Relaxed structures: NiB

In NiB, a fraction x of the Ni atoms was replaced by Co. Every composition used one cell of 8 atoms with 4 of these sites, and the atoms and the lattice relaxed.

CoNi3B4 (Cm), relaxed in PBEsol (Quantum ESPRESSO):
{"group": "Cm", "cell": {"a": 5.767, "b": 5.94, "c": 3.903, "beta": 111.67}, "sites": [["B", "2a", 0.4055, 0.5, 0.1303], ["B", "2a", 0.4137, 0, 0.1464], ["B", "4b", 0.3399, 0.2488, 0.8597], ["Co", "2a", 0.0531, 0.5, 0.7154], ["Ni", "2a", 0.0516, 0, 0.7037], ["Ni", "4b", 0.1981, 0.2493, 0.2924]]}

CoNiB2 (Pm), relaxed in r2SCAN (VASP):
{"group": "Pm", "cell": {"a": 2.894, "b": 2.971, "c": 3.887, "beta": 111.85}, "sites": [["B", "1a", 0.5719, 0, 0.1439], ["B", "1b", 0.4303, 0.5, 0.8606], ["Co", "1b", 0.1428, 0.5, 0.2857], ["Ni", "1a", 0.855, 0, 0.7097]]}

CoNiB2 (Pm), relaxed in PBEsol (Quantum ESPRESSO):
{"group": "Pm", "cell": {"a": 2.873, "b": 2.973, "c": 3.88, "beta": 111.72}, "sites": [["B", "1a", 0.5722, 0, 0.1444], ["B", "1b", 0.4301, 0.5, 0.8602], ["Co", "1b", 0.1427, 0.5, 0.2855], ["Ni", "1a", 0.855, 0, 0.7098]]}

Co3NiB4 (Cm), relaxed in PBEsol (Quantum ESPRESSO):
{"group": "Cm", "cell": {"a": 5.698, "b": 5.984, "c": 3.854, "beta": 111.7}, "sites": [["B", "2a", 0.0836, 0, 0.8458], ["B", "2a", 0.093, 0.5, 0.8606], ["B", "4b", 0.1608, 0.2488, 0.1436], ["Co", "2a", 0.4451, 0.5, 0.2742], ["Co", "4b", 0.3043, 0.2466, 0.7198], ["Ni", "2a", 0.448, 0, 0.2926]]}

CoB (Cmcm), relaxed in r2SCAN (VASP):
{"group": "Cmcm", "cell": {"a": 2.841, "b": 7.134, "c": 3.014}, "sites": [["B", "4c", 0, 0.4267, 0.75], ["Co", "4c", 0, 0.1388, 0.75]]}
